Relaxed structures: Sc2AlGaN4

The Ga and Al atoms of Sc2AlGaN4 were arranged in different patterns on the sites that they share. All patterns used one cell of 16 atoms with 4 of these sites, and the atoms and the lattice relaxed.

Sc2AlGaN4 (started in Cm), relaxed in AM05 (SIESTA):
16
Lattice="5.0732 1.5314 0.0351 -0.0001 6.1259 0.0002 -0.8861 3.0631 5.2324" pbc="T T T"
Sc 3.707 3.063 0.717
Sc 3.707 6.126 0.717
N 2.282 4.594 1.413
N 2.282 7.657 1.413
Ga 0.97 3.063 1.987
Ga 0.97 6.126 1.987
N 4.569 3.063 2.674
N 4.569 6.126 2.674
Al 3.237 4.594 3.3
Al 3.237 7.657 3.3
N 1.948 3.063 3.884
N 1.948 6.126 3.884
Sc 0.5 4.595 4.54
Sc 0.5 7.658 4.54
N 4.166 4.595 5.207
N 4.166 7.657 5.207

Sc2AlGaN4 (P-1), P-1 order with 80% unlike pairs, relaxed in AM05 (SIESTA):
{"group": "P-1", "cell": {"a": 5.301, "b": 6.126, "c": 6.127, "alpha": 119.99, "beta": 90.68, "gamma": 106.11}, "sites": [["Al", "2i", 0.2533, 0.7524, 0.8762], ["Ga", "2i", 0.2567, 0.251, 0.3756], ["N", "1a", 0, 0, 0], ["N", "1b", 0, 0, 0.5], ["N", "1c", 0, 0.5, 0], ["N", "1g", 0, 0.5, 0.5], ["N", "2i", 0.4872, 0.5076, 0.7466], ["N", "2i", 0.4958, 0.0021, 0.2355], ["Sc", "2i", 0.2476, 0.2459, 0.8781], ["Sc", "2i", 0.2494, 0.7455, 0.379]]}

Sc2AlGaN4 (P-1), P-1 order with 60% unlike pairs, relaxed in PBE (VASP):
{"group": "P-1", "cell": {"a": 5.338, "b": 6.17, "c": 6.181, "alpha": 60.08, "beta": 73.95, "gamma": 73.24}, "sites": [["Al", "2i", 0.2451, 0.1245, 0.3757], ["Ga", "2i", 0.2418, 0.6278, 0.3768], ["N", "2i", 0.0065, 0.9942, 0.2677], ["N", "2i", 0.0121, 0.4857, 0.2634], ["N", "2i", 0.4904, 0.2451, 0.0126], ["N", "2i", 0.4995, 0.2391, 0.5009], ["Sc", "2i", 0.2516, 0.1289, 0.8665], ["Sc", "2i", 0.2538, 0.6285, 0.8659]]}

Sc2AlGaN4 (P-1), P-1 order with 60% unlike pairs, relaxed in AM05 (SIESTA):
{"group": "P-1", "cell": {"a": 5.298, "b": 6.125, "c": 6.126, "alpha": 119.97, "beta": 90.66, "gamma": 106.1}, "sites": [["Al", "2i", 0.2537, 0.5004, 0.1245], ["Ga", "2i", 0.2559, 0.0029, 0.6273], ["N", "2i", 0.0009, 0.74, 0.2394], ["N", "2i", 0.0083, 0.2566, 0.2458], ["N", "2i", 0.4891, 0.749, 0.487], ["N", "2i", 0.494, 0.2608, 0.9949], ["Sc", "2i", 0.2471, 0.4947, 0.6283], ["Sc", "2i", 0.2495, 0.9962, 0.1287]]}
